Crystal record: Fe3Co2Pd2 (R3m)

The starting structure is that of Co (Fm-3m), with 3/7 of the Co replaced by Fe and 2/7 of the Co replaced by Pd in one ordered arrangement.

Structure relaxed by LDA in the program VASP. Relaxed separately: the machine-learned potential SevenNet-0.

Computing times, on virtual CPUs of a shared server
Method | k-points | One run
LDA (VASP) | 16×16×16 | 5.8 min on 16 CPUs
SevenNet-0 | n/a | under 1 s on 1 CPU
One run is the wall time to compute the 7-atom cell from scratch, at fixed geometry with those k-points, plus any analysis of its bands, orbitals and charges, which differs between methods.

The density of states is a broadened average over interpolated bands, and can be 20% or more from the value at the Fermi level itself. The spins were started parallel, and another order may lie lower.

data_Fe3Co2Pd2
_symmetry_space_group_name_H-M 'R3m'
_symmetry_Int_Tables_number 160
_cell_length_a 2.576
_cell_length_b 2.576
_cell_length_c 42.857
_cell_angle_alpha 90
_cell_angle_beta 90
_cell_angle_gamma 120
loop_
_atom_site_label
_atom_site_fract_x
_atom_site_fract_y
_atom_site_fract_z
Fe1 0 0 0.9977
Fe2 0 0 0.8544
Fe3 0 0 0.4316
Co1 0 0 0.2878
Co2 0 0 0.1429
Pd1 0 0 0.5709
Pd2 0 0 0.7147

Formation energy (eV/atom): LDA gives 0.141, SevenNet-0 gives 0.045
Spin moment per atom (μB): LDA gives 1.55
Volume per atom (Å³): LDA gives 11.73, SevenNet-0 gives 13.23
Density of states at E_F (states/eV per atom): LDA gives 1.46

It has no band gap in LDA, and the states at the Fermi level are mainly Fe d and Co d. In Quantum ESPRESSO, LDA gives a density of states at E_F of 1.22 states/eV per atom.

At 0 K, SevenNet-0 finds it unstable, with imaginary vibration at the zone centre (down to 73i cm⁻¹). In LDA it is unstable against its elements.